Relaxed structures: MgHg3S4

A uniaxial stress strained MgHg3S4 along [1-100]. Positive strain is tensile. Indices refer to the conventional cell of the ordered crystal (R3m). On the cubic axes of the simpler crystal in which Mg and Hg aren't told apart, [1-100] is of the type <211>. The atoms and the rest of the lattice relaxed, so that the only stress is the imposed one.

MgHg3S4 (R3m), relaxed in TM (VASP):
{"group": "R3m", "cell": {"a": 4.138, "c": 40.442}, "sites": [["Hg", "3a", 0, 0, 0.5029], ["Hg", "3a", 0, 0, 0.7501], ["Hg", "3a", 0, 0, 0.9981], ["Mg", "3a", 0, 0, 0.249], ["S", "3a", 0, 0, 0.0612], ["S", "3a", 0, 0, 0.3092], ["S", "3a", 0, 0, 0.5663], ["S", "3a", 0, 0, 0.8133]]}

MgHg3S4 (R3m), -1% uniaxial strain along [1-100], relaxed in HSE06 (VASP):
{"group": "Cm", "cell": {"a": 7.117, "b": 4.172, "c": 13.753, "beta": 100.39}, "sites": [["Hg", "2a", 0.0029, 0, 0.005], ["Hg", "2a", 0.2508, 0, 0.7497], ["Hg", "2a", 0.4985, 0, 0.4928], ["Mg", "2a", 0.2509, 0.5, 0.2521], ["S", "2a", 0.1859, 0, 0.5602], ["S", "2a", 0.1897, 0.5, 0.0711], ["S", "2a", 0.4335, 0, 0.3032], ["S", "2a", 0.4378, 0.5, 0.8159]]}

MgHg3S4 (R3m), -1% uniaxial strain along [1-100], relaxed in PBEsol (VASP):
{"group": "Cm", "cell": {"a": 7.087, "b": 4.155, "c": 13.637, "beta": 100.47}, "sites": [["Hg", "2a", 0.0013, 0.5, 0.5068], ["Hg", "2a", 0.2491, 0.5, 0.25], ["Hg", "2a", 0.4971, 0.5, 0.9948], ["Mg", "2a", 0.2488, 0, 0.7473], ["S", "2a", 0.0623, 0, 0.1844], ["S", "2a", 0.0668, 0.5, 0.6971], ["S", "2a", 0.3106, 0, 0.9299], ["S", "2a", 0.314, 0.5, 0.4398]]}

MgHg3S4 (R3m), -1% uniaxial strain along [1-100], relaxed in r2SCAN (VASP):
{"group": "Cm", "cell": {"a": 7.122, "b": 4.175, "c": 13.766, "beta": 100.42}, "sites": [["Hg", "2a", 0.0031, 0, 0.0052], ["Hg", "2a", 0.2509, 0, 0.7496], ["Hg", "2a", 0.4984, 0, 0.4922], ["Mg", "2a", 0.2509, 0.5, 0.2525], ["S", "2a", 0.1859, 0, 0.5602], ["S", "2a", 0.19, 0.5, 0.0719], ["S", "2a", 0.4329, 0, 0.3022], ["S", "2a", 0.4379, 0.5, 0.8162]]}

MgHg3S4 (R3m), -1% uniaxial strain along [1-100], relaxed in TM (VASP):
{"group": "Cm", "cell": {"a": 7.096, "b": 4.162, "c": 13.738, "beta": 100.43}, "sites": [["Hg", "2a", 0.0039, 0, 0.0055], ["Hg", "2a", 0.2508, 0, 0.7492], ["Hg", "2a", 0.4982, 0, 0.4911], ["Mg", "2a", 0.2506, 0.5, 0.2529], ["S", "2a", 0.1858, 0, 0.5603], ["S", "2a", 0.1906, 0.5, 0.0727], ["S", "2a", 0.4321, 0, 0.3015], ["S", "2a", 0.4379, 0.5, 0.8168]]}

MgHg3S4 (R3m), +1% uniaxial strain along [1-100], relaxed in HSE06 (VASP):
{"group": "Cm", "cell": {"a": 7.261, "b": 4.131, "c": 13.668, "beta": 99.78}, "sites": [["Hg", "2a", 0.0031, 0.5, 0.5066], ["Hg", "2a", 0.2508, 0.5, 0.2496], ["Hg", "2a", 0.4992, 0.5, 0.9943], ["Mg", "2a", 0.2494, 0, 0.7476], ["S", "2a", 0.0608, 0, 0.1847], ["S", "2a", 0.0649, 0.5, 0.6973], ["S", "2a", 0.3092, 0, 0.9296], ["S", "2a", 0.3127, 0.5, 0.4403]]}

MgHg3S4 (R3m), +1% uniaxial strain along [1-100], relaxed in PBEsol (VASP):
{"group": "Cm", "cell": {"a": 7.23, "b": 4.111, "c": 13.549, "beta": 99.78}, "sites": [["Hg", "2a", 0.0031, 0.5, 0.5063], ["Hg", "2a", 0.2507, 0.5, 0.2492], ["Hg", "2a", 0.4991, 0.5, 0.9941], ["Mg", "2a", 0.2493, 0, 0.747], ["S", "2a", 0.0608, 0, 0.1849], ["S", "2a", 0.0649, 0.5, 0.6977], ["S", "2a", 0.3094, 0, 0.9305], ["S", "2a", 0.3126, 0.5, 0.4403]]}

MgHg3S4 (R3m), +1% uniaxial strain along [1-100], relaxed in r2SCAN (VASP):
{"group": "Cm", "cell": {"a": 7.266, "b": 4.132, "c": 13.676, "beta": 99.75}, "sites": [["Hg", "2a", 0.0034, 0.5, 0.5072], ["Hg", "2a", 0.2509, 0.5, 0.2497], ["Hg", "2a", 0.4994, 0.5, 0.9941], ["Mg", "2a", 0.2491, 0, 0.7472], ["S", "2a", 0.0606, 0, 0.1844], ["S", "2a", 0.065, 0.5, 0.6984], ["S", "2a", 0.309, 0, 0.9288], ["S", "2a", 0.3126, 0.5, 0.4403]]}

MgHg3S4 (R3m), +1% uniaxial strain along [1-100], relaxed in TM (VASP):
{"group": "Cm", "cell": {"a": 7.239, "b": 4.115, "c": 13.642, "beta": 99.71}, "sites": [["Hg", "2a", 0.0039, 0.5, 0.5083], ["Hg", "2a", 0.251, 0.5, 0.25], ["Hg", "2a", 0.4998, 0.5, 0.9938], ["Mg", "2a", 0.2487, 0, 0.7468], ["S", "2a", 0.0602, 0, 0.1838], ["S", "2a", 0.0649, 0.5, 0.6991], ["S", "2a", 0.3089, 0, 0.928], ["S", "2a", 0.3125, 0.5, 0.4403]]}

MgHg3S4 (R3m), +2% uniaxial strain along [1-100], relaxed in HSE06 (VASP):
{"group": "Cm", "cell": {"a": 7.333, "b": 4.111, "c": 13.625, "beta": 99.51}, "sites": [["Hg", "2a", 0.0002, 0, 0.994], ["Hg", "2a", 0.0038, 0.5, 0.5063], ["Hg", "2a", 0.2516, 0.5, 0.2493], ["Mg", "2a", 0.2495, 0, 0.7474], ["S", "2a", 0.0601, 0, 0.185], ["S", "2a", 0.0641, 0.5, 0.6976], ["S", "2a", 0.3087, 0, 0.9299], ["S", "2a", 0.312, 0.5, 0.4406]]}

MgHg3S4 (R3m), +2% uniaxial strain along [1-100], relaxed in PBEsol (VASP):
{"group": "Cm", "cell": {"a": 7.301, "b": 4.09, "c": 13.504, "beta": 99.48}, "sites": [["Hg", "2a", 0.0002, 0, 0.9938], ["Hg", "2a", 0.0038, 0.5, 0.506], ["Hg", "2a", 0.2515, 0.5, 0.2489], ["Mg", "2a", 0.2495, 0, 0.7468], ["S", "2a", 0.0601, 0, 0.1852], ["S", "2a", 0.0641, 0.5, 0.698], ["S", "2a", 0.309, 0, 0.9308], ["S", "2a", 0.3119, 0.5, 0.4406]]}

MgHg3S4 (R3m), +2% uniaxial strain along [1-100], relaxed in r2SCAN (VASP):
{"group": "Cm", "cell": {"a": 7.338, "b": 4.111, "c": 13.632, "beta": 99.46}, "sites": [["Hg", "2a", 0.0007, 0, 0.9937], ["Hg", "2a", 0.0042, 0.5, 0.5069], ["Hg", "2a", 0.2518, 0.5, 0.2493], ["Mg", "2a", 0.2491, 0, 0.747], ["S", "2a", 0.0598, 0, 0.1847], ["S", "2a", 0.064, 0.5, 0.6987], ["S", "2a", 0.3085, 0, 0.9291], ["S", "2a", 0.3119, 0.5, 0.4406]]}

MgHg3S4 (R3m), +2% uniaxial strain along [1-100], relaxed in TM (VASP):
{"group": "Cm", "cell": {"a": 7.311, "b": 4.092, "c": 13.592, "beta": 99.4}, "sites": [["Hg", "2a", 0.0016, 0, 0.9933], ["Hg", "2a", 0.0048, 0.5, 0.5079], ["Hg", "2a", 0.2521, 0.5, 0.2495], ["Mg", "2a", 0.2485, 0, 0.7466], ["S", "2a", 0.0594, 0, 0.1841], ["S", "2a", 0.0635, 0.5, 0.6995], ["S", "2a", 0.3086, 0, 0.9284], ["S", "2a", 0.3116, 0.5, 0.4406]]}

MgHg3S4 (R3m), +2% uniaxial strain along [1-100], other dimensions held, relaxed in HSE06 (VASP):
{"group": "Cm", "cell": {"a": 7.333, "b": 4.151, "c": 13.716, "beta": 100.27}, "sites": [["Hg", "2a", 0, 0, 0.9942], ["Hg", "2a", 0.0038, 0.5, 0.506], ["Hg", "2a", 0.2518, 0.5, 0.2492], ["Mg", "2a", 0.2492, 0, 0.7476], ["S", "2a", 0.0604, 0, 0.1851], ["S", "2a", 0.0639, 0.5, 0.6973], ["S", "2a", 0.3087, 0, 0.9301], ["S", "2a", 0.3121, 0.5, 0.4405]]}

MgHg3S4 (R3m), +2% uniaxial strain along [1-100], other dimensions held, relaxed in PBEsol (VASP):
{"group": "Cm", "cell": {"a": 7.301, "b": 4.133, "c": 13.601, "beta": 100.31}, "sites": [["Hg", "2a", 0.004, 0.5, 0.5057], ["Hg", "2a", 0.2517, 0.5, 0.2488], ["Hg", "2a", 0.4999, 0.5, 0.9939], ["Mg", "2a", 0.2492, 0, 0.747], ["S", "2a", 0.0604, 0, 0.1853], ["S", "2a", 0.0639, 0.5, 0.6977], ["S", "2a", 0.3088, 0, 0.9311], ["S", "2a", 0.3121, 0.5, 0.4405]]}

MgHg3S4 (R3m), +2% uniaxial strain along [1-100], other dimensions held, relaxed in r2SCAN (VASP):
{"group": "Cm", "cell": {"a": 7.338, "b": 4.153, "c": 13.73, "beta": 100.26}, "sites": [["Hg", "2a", 0.0007, 0, 0.9938], ["Hg", "2a", 0.004, 0.5, 0.5066], ["Hg", "2a", 0.2521, 0.5, 0.2492], ["Mg", "2a", 0.2487, 0, 0.7472], ["S", "2a", 0.0602, 0, 0.1847], ["S", "2a", 0.0638, 0.5, 0.6984], ["S", "2a", 0.3087, 0, 0.9293], ["S", "2a", 0.3118, 0.5, 0.4406]]}

MgHg3S4 (R3m), +2% uniaxial strain along [1-100], other dimensions held, relaxed in TM (VASP):
{"group": "Cm", "cell": {"a": 7.311, "b": 4.138, "c": 13.698, "beta": 100.25}, "sites": [["Hg", "2a", 0.0018, 0, 0.9934], ["Hg", "2a", 0.0045, 0.5, 0.5076], ["Hg", "2a", 0.2526, 0.5, 0.2494], ["Mg", "2a", 0.2478, 0, 0.7468], ["S", "2a", 0.06, 0, 0.1842], ["S", "2a", 0.063, 0.5, 0.6992], ["S", "2a", 0.3091, 0, 0.9287], ["S", "2a", 0.3114, 0.5, 0.4406]]}
